Monoclinic Sn3GeC8 from first principles

This crystal was derived from Sn3GeSi8 (Cm; itself made from Si by substitution) by replacing Si by C.

The geometry is from r2SCAN (VASP, 520 eV cutoff) under symmetry constraints. Values from PBEsol (VASP) follow a separate relaxation.

Computing times, on virtual CPUs of a shared Intel Xeon server
Method | k-points | One run
r2SCAN (VASP) | 11×11×3 | not given
r2SCAN (GPAW) | 11×11×3 | 28 min on 8 CPUs
PBEsol (VASP) | 11×11×3 | not given
One run is the wall time to compute the 12-atom cell from scratch, at fixed geometry with those k-points, plus any analysis of its bands, orbitals and charges, which differs between methods.

An atom moved by 2.9 Å as the cell relaxed, so its bonds may not be those that it was built with. The cell's proportions changed by 76% as it relaxed. A machine-learned potential finds that this structure, once disturbed, distorts and gains at least 192 meV per atom. The formation energy's elemental references include diamond-cubic C. The density of states is a broadened average over interpolated bands, and can be 20% or more from the value at the Fermi level itself.

The crystal is monoclinic (Cm). Its primitive cell in POSCAR format:
Sn3GeC8
1.0
0.5826 -1.3343 6.0715
0.5826 1.3343 6.0715
-14.7991 0 -1.3803
C Ge Sn
8 1 3
Direct
0.343 0.343 0.5345
0.8555 0.8555 0.4889
0.329 0.329 0.0075
0.843 0.843 0.0523
0.3122 0.3122 0.6213
0.3774 0.3774 0.1962
0.8719 0.8719 0.3986
0.8689 0.8689 0.1514
0.3881 0.3881 0.3233
0.4331 0.4331 0.7529
0.1274 0.1274 0.6096
0.2507 0.2507 0.8635

Property | r2SCAN | PBEsol
Formation energy (eV/atom) | 0.805 | 0.807
Volume per atom (Å³) | 19.80 | 18.71
Density of states within 0.4 eV of E_F (states/eV per atom) | 0.26 | 0.27

It has no band gap in r2SCAN, and the states at the Fermi level are mainly Sn p and C p. Local-orbital PBEsol in the program SIESTA has no result, as its relaxation didn't settle in 14 steps. The machine-learned potential PET-OMat-S has no result, as it relaxes the crystal to another structure.

In r2SCAN it is unstable against its elements.